Relaxed structures: Cd2Zn6S5Te3

In Cd2Zn6S5Te3, one Zn atom in 18 (site 5 of 6) was replaced by Al, Cu or In. All runs used one cell of 48 atoms, in which the atoms and the lattice relaxed.

Cd2Zn6S5Te3 (P3m1), relaxed in B3LYP:
{"group": "P3m1", "cell": {"a": 4.162, "c": 27.441}, "sites": [["Cd", "1a", 0, 0, 0.017], ["Cd", "1a", 0, 0, 0.7502], ["S", "1a", 0, 0, 0.1103], ["S", "1a", 0, 0, 0.3339], ["S", "1a", 0, 0, 0.8443], ["S", "1b", "1/3", "2/3", 0.2224], ["S", "1b", "1/3", "2/3", 0.717], ["Te", "1a", 0, 0, 0.5924], ["Te", "1c", "2/3", "1/3", 0.4572], ["Te", "1c", "2/3", "1/3", 0.9673], ["Zn", "1a", 0, 0, 0.2474], ["Zn", "1a", 0, 0, 0.4952], ["Zn", "1b", "1/3", "2/3", 0.1359], ["Zn", "1b", "1/3", "2/3", 0.6306], ["Zn", "1c", "2/3", "1/3", 0.3592], ["Zn", "1c", "2/3", "1/3", 0.8696]]}

Al substituting for Zn (site 5 of 6) in Cd2Zn6S5Te3 (P3m1), 1 in 18, relaxed in r2SCAN:
{"group": "P31m", "cell": {"a": 7.068, "c": 27.143}, "sites": [["Al", "1a", 0, 0, 0.3691], ["Cd", "3c", 0, 0.6639, 0.2466], ["Cd", "3c", 0, 0.6668, 0.9807], ["S", "1a", 0, 0, 0.2866], ["S", "1a", 0, 0, 0.7768], ["S", "2b", "1/3", "2/3", 0.2832], ["S", "2b", "1/3", "2/3", 0.7768], ["S", "3c", 0, 0.6667, 0.8875], ["S", "3c", 0, 0.6668, 0.6667], ["S", "3c", 0, 0.6678, 0.1542], ["Te", "3c", 0, 0.3335, 0.0321], ["Te", "3c", 0, 0.3345, 0.5448], ["Te", "3c", 0, 0.6659, 0.4091], ["Zn", "1a", 0, 0, 0.8635], ["Zn", "2b", "1/3", "2/3", 0.3668], ["Zn", "2b", "1/3", "2/3", 0.8635], ["Zn", "3c", 0, 0.3335, 0.6451], ["Zn", "3c", 0, 0.3338, 0.1293], ["Zn", "3c", 0, 0.6667, 0.7537], ["Zn", "3c", 0, 0.6684, 0.5081]]}

Al substituting for Zn (site 5 of 6) in Cd2Zn6S5Te3 (P3m1), 1 in 18, relaxed in PBEsol:
{"group": "P31m", "cell": {"a": 7.01, "c": 26.933}, "sites": [["Al", "1a", 0, 0, 0.3685], ["Cd", "3c", 0, 0.6638, 0.2463], ["Cd", "3c", 0, 0.6668, 0.9806], ["S", "1a", 0, 0, 0.2851], ["S", "1a", 0, 0, 0.777], ["S", "2b", "1/3", "2/3", 0.2825], ["S", "2b", "1/3", "2/3", 0.777], ["S", "3c", 0, 0.6667, 0.8878], ["S", "3c", 0, 0.6667, 0.6668], ["S", "3c", 0, 0.6677, 0.154], ["Te", "3c", 0, 0.3335, 0.0322], ["Te", "3c", 0, 0.3346, 0.5451], ["Te", "3c", 0, 0.6646, 0.4092], ["Zn", "1a", 0, 0, 0.8641], ["Zn", "2b", "1/3", "2/3", 0.3664], ["Zn", "2b", "1/3", "2/3", 0.8641], ["Zn", "3c", 0, 0.3334, 0.6453], ["Zn", "3c", 0, 0.3339, 0.1294], ["Zn", "3c", 0, 0.6667, 0.754], ["Zn", "3c", 0, 0.6685, 0.5078]]}

Cu substituting for Zn (site 5 of 6) in Cd2Zn6S5Te3 (P3m1), 1 in 18, spin-polarized, relaxed in r2SCAN:
{"group": "P31m", "cell": {"a": 7.015, "c": 27.084}, "sites": [["Cd", "3c", 0, 0.6667, 0.981], ["Cd", "3c", 0, 0.6693, 0.2509], ["Cu", "1a", 0, 0, 0.3675], ["S", "1a", 0, 0, 0.2843], ["S", "1a", 0, 0, 0.7769], ["S", "2b", "1/3", "2/3", 0.2845], ["S", "2b", "1/3", "2/3", 0.7769], ["S", "3c", 0, 0.6661, 0.1558], ["S", "3c", 0, 0.6667, 0.8884], ["S", "3c", 0, 0.6667, 0.666], ["Te", "3c", 0, 0.3328, 0.5434], ["Te", "3c", 0, 0.3333, 0.0338], ["Te", "3c", 0, 0.6766, 0.408], ["Zn", "1a", 0, 0, 0.8629], ["Zn", "2b", "1/3", "2/3", 0.3703], ["Zn", "2b", "1/3", "2/3", 0.8629], ["Zn", "3c", 0, 0.333, 0.1324], ["Zn", "3c", 0, 0.3334, 0.6408], ["Zn", "3c", 0, 0.6656, 0.5038], ["Zn", "3c", 0, 0.6667, 0.7519]]}

Cu substituting for Zn (site 5 of 6) in Cd2Zn6S5Te3 (P3m1), 1 in 18, spin-polarized, relaxed in PBEsol:
{"group": "P31m", "cell": {"a": 6.951, "c": 26.922}, "sites": [["Cd", "3c", 0, 0.6667, 0.0192], ["Cd", "3c", 0, 0.6693, 0.7497], ["Cu", "1a", 0, 0, 0.6334], ["S", "1a", 0, 0, 0.223], ["S", "1a", 0, 0, 0.7158], ["S", "2b", "1/3", "2/3", 0.223], ["S", "2b", "1/3", "2/3", 0.7158], ["S", "3c", 0, 0.6661, 0.8443], ["S", "3c", 0, 0.6667, 0.1115], ["S", "3c", 0, 0.6667, 0.3339], ["Te", "3c", 0, 0.3326, 0.4563], ["Te", "3c", 0, 0.3333, 0.966], ["Te", "3c", 0, 0.6778, 0.592], ["Zn", "1a", 0, 0, 0.1367], ["Zn", "2b", "1/3", "2/3", 0.1367], ["Zn", "2b", "1/3", "2/3", 0.6302], ["Zn", "3c", 0, 0.333, 0.8674], ["Zn", "3c", 0, 0.3335, 0.3588], ["Zn", "3c", 0, 0.6654, 0.4964], ["Zn", "3c", 0, 0.6667, 0.2478]]}

Cu substituting for Zn (site 5 of 6) in Cd2Zn6S5Te3 (P3m1), 1 in 18, spin-polarized, relaxed in B3LYP:
{"group": "P31m", "cell": {"a": 7.165, "c": 27.55}, "sites": [["Cd", "3c", 0, 0.6666, 0.0177], ["Cd", "3c", 0, 0.6693, 0.7493], ["Cu", "1a", 0, 0, 0.6331], ["S", "1a", 0, 0, 0.2224], ["S", "1a", 0, 0, 0.7171], ["S", "2b", "1/3", "2/3", 0.2224], ["S", "2b", "1/3", "2/3", 0.7162], ["S", "3c", 0, 0.666, 0.8441], ["S", "3c", 0, 0.6666, 0.1104], ["S", "3c", 0, 0.6667, 0.3339], ["Te", "3c", 0, 0.3327, 0.457], ["Te", "3c", 0, 0.3332, 0.9669], ["Te", "3c", 0, 0.6757, 0.5923], ["Zn", "1a", 0, 0, 0.1364], ["Zn", "2b", "1/3", "2/3", 0.1364], ["Zn", "2b", "1/3", "2/3", 0.6301], ["Zn", "3c", 0, 0.3332, 0.8684], ["Zn", "3c", 0, 0.3334, 0.3597], ["Zn", "3c", 0, 0.6655, 0.496], ["Zn", "3c", 0, 0.6667, 0.2479]]}

In substituting for Zn (site 5 of 6) in Cd2Zn6S5Te3 (P3m1), 1 in 18, relaxed in r2SCAN:
{"group": "P31m", "cell": {"a": 7.082, "c": 27.247}, "sites": [["Cd", "3c", 0, 0.6572, 0.2448], ["Cd", "3c", 0, 0.6666, 0.9803], ["In", "1a", 0, 0, 0.3666], ["S", "1a", 0, 0, 0.2745], ["S", "1a", 0, 0, 0.7774], ["S", "2b", "1/3", "2/3", 0.2835], ["S", "2b", "1/3", "2/3", 0.7775], ["S", "3c", 0, 0.6646, 0.1524], ["S", "3c", 0, 0.6662, 0.6679], ["S", "3c", 0, 0.6667, 0.8876], ["Te", "3c", 0, 0.3324, 0.5467], ["Te", "3c", 0, 0.3331, 0.0312], ["Te", "3c", 0, 0.6491, 0.4122], ["Zn", "1a", 0, 0, 0.8636], ["Zn", "2b", "1/3", "2/3", 0.3677], ["Zn", "2b", "1/3", "2/3", 0.8637], ["Zn", "3c", 0, 0.3327, 0.6457], ["Zn", "3c", 0, 0.333, 0.128], ["Zn", "3c", 0, 0.6655, 0.5099], ["Zn", "3c", 0, 0.6665, 0.7543]]}

In substituting for Zn (site 5 of 6) in Cd2Zn6S5Te3 (P3m1), 1 in 18, relaxed in PBEsol:
{"group": "P31m", "cell": {"a": 7.024, "c": 27.035}, "sites": [["Cd", "3c", 0, 0.6587, 0.7554], ["Cd", "3c", 0, 0.6667, 0.0199], ["In", "1a", 0, 0, 0.6325], ["S", "1a", 0, 0, 0.2224], ["S", "1a", 0, 0, 0.7249], ["S", "2b", "1/3", "2/3", 0.2224], ["S", "2b", "1/3", "2/3", 0.7175], ["S", "3c", 0, 0.665, 0.8478], ["S", "3c", 0, 0.6662, 0.3321], ["S", "3c", 0, "2/3", 0.1123], ["Te", "3c", 0, 0.3326, 0.4531], ["Te", "3c", 0, 0.3332, 0.9688], ["Te", "3c", 0, 0.6466, 0.5878], ["Zn", "1a", 0, 0, 0.1359], ["Zn", "2b", "1/3", "2/3", 0.1358], ["Zn", "2b", "1/3", "2/3", 0.6334], ["Zn", "3c", 0, 0.3327, 0.354], ["Zn", "3c", 0, 0.3328, 0.8719], ["Zn", "3c", 0, 0.6658, 0.4904], ["Zn", "3c", 0, 0.6666, 0.2454]]}
